Computed properties of CuZn5O6 (P3m1)

The starting structure is that of ZnO (P6_3mc), with 1/6 of the Zn replaced by Cu in one ordered arrangement.

Method
We optimised the atoms and lattice with plane-wave PBEsol in VASP, keeping the symmetry. For comparison we relaxed it with the machine-learned potential SevenNet-0.

Computing times, on virtual CPUs of a shared server
Method | k-points | One run
PBEsol (VASP) | 11×11×2 | 4.6 min on 4 CPUs
SevenNet-0 | n/a | under 1 s on 1 CPU
One run is the wall time to compute the 12-atom cell from scratch, at fixed geometry with those k-points, plus any analysis of its bands, orbitals and charges, which differs between methods.

The density of states is a broadened average over interpolated bands, and can be 20% or more from the value at the Fermi level itself. The orbitals' densities at the program's own Fermi level add up to more than the PBEsol density of states. Two such values in three are over 10% too low, and some by half. PBEsol often misses the gap of magnetic compounds like this one. The spins were started parallel, and another order may lie lower. The k-mesh alone can make changes of about 3% in the density of states, so its trend here is hardly resolved.

Structure
Trigonal, P3m1 (No. 156), with a = 3.225 Å, c = 15.651 Å
O 1b (1/3, 2/3, 0.2929), 1a (0, 0, 0.1258), 1b (1/3, 2/3, 0.6275), 1a (0, 0, 0.4602), 1b (1/3, 2/3, 0.9596), 1a (0, 0, 0.7956)
Cu 1b (1/3, 2/3, 0.8317)
Zn 1b (1/3, 2/3, 0.1660), 1a (0, 0, 0.9986), 1b (1/3, 2/3, 0.5007), 1a (0, 0, 1/3), 1a (0, 0, 0.6686)

Stability
At 0 K, SevenNet-0 finds no imaginary vibration in a supercell of 48 atoms.

Properties
Property | PBEsol | SevenNet-0
Formation energy (eV/atom) | −1.302 | −1.291
Spin moment per atom (μB) | 0.03 | n/a
Volume per atom (Å³) | 11.75 | 12.30
Bulk modulus (GPa) | n/a | 131
Density of states within 0.4 eV of E_F (states/eV per atom) | 0.24 | n/a

It has no band gap in PBEsol, and the states at the Fermi level are mainly Cu d and O p.